NaAg4CrO4 (Pmmn)

The starting structure is that of Na5InO4 (Pmmn), with In replaced by Cr, and the Na on one of its sites replaced by Ag.

VASP relaxed the atoms and the lattice in PBE+U, with PBE PAW potentials (O, Na_pv, Cr_pv, Ag), a 520 eV cutoff, Gaussian smearing of 0.05 eV, U = 3.7 eV on Cr d and 3×3×5 k-points along the computed cell's own vectors. r2SCAN was run once at that geometry, with no U, from the same starting spins. Its potential for Cr has the 3p shell in the core. The spins are collinear and spin–orbit coupling is left out, so no moment has an orbital part. An atom's moment is the part within a sphere round it, so the atoms' moments needn't add up to the cell's. In a test, such moments on V to Ni lay typically 0.2 to 0.4 μB from measured ordered moments. In a test, a search of spin orders like the one below ended with antiparallel spins for three in four known antiferromagnets, and with parallel ones for seven in eight ferromagnets.

Computing times, on virtual CPUs of a shared server
Method | k-points | Work | Runs | Total CPU time
PBE+U (VASP) | 3×3×5 | 1 cell of 20 atoms, relaxed | 5 | 86 min
r2SCAN (VASP) | 3×3×5 | 1 cell of 20 atoms, fixed geometry | 1 | 36 min
A total includes any relaxation, mostly from another method's geometry, and further runs for band edges, spin states, other properties or references, whose cells and meshes can differ.

In a metal, r2SCAN tends to overstate moments. The PBE+U formation energy is against the pure elements, each relaxed by the same method but with no U on Cr. It includes the fitted corrections of Wang et al. (2021) that the Materials Project uses: −0.687 eV for each O and −1.999 eV for each Cr. In a test on known compounds, such values lay typically 0.05 eV per atom from measured enthalpies, and over 0.18 in one case of ten. It doesn't show whether the crystal is stable against other compounds.

Net spin moment of the 20-atom cell: PBE+U gives 5.78 μB, r2SCAN gives 5.60 μB
Formation energy: PBE+U gives −0.842 eV/atom
Volume: PBE+U gives 15.12 Å³ per atom

In PBE+U the state given has parallel spins, and no gap or one of under 0.1 eV. Its spins started with sizes of 4 μB on Cr. The crystal was first relaxed from a start with parallel spins, and one other pattern of signs was then tried at that geometry. The first state is the one given. The other had antiparallel spins that cancel, and lay 17 meV per atom of Cr above it. An order that wasn't tried may lie lower. The relaxation kept the symmetry of the atoms and their starting spins. Any distortions of under 0.02 Å were then averaged out.

The crystal is orthorhombic, Pmmn (No. 59, origin choice 1), with a = 6.959 Å, b = 8.326 Å, c = 5.219 Å. These and the sites are of the conventional cell, and the computed one has 20 atoms.

Element | Site | Position | Spin moment in PBE+U (μB) | Spin moment in r2SCAN (μB)
O | 4e | 0, 0.2283, 0.0668 | −0.01 | 0.01
O | 4f | 0.2281, 0, 0.3860 | −0.06 | −0.05
Na | 2b | 1/2, 0, 0.1369 | 0.00 | 0.00
Cr | 2a | 0, 0, 0.1866 | 2.89 | 2.69
Ag | 8g | 0.2918, 0.3319, 0.2743 | 0.00 | 0.01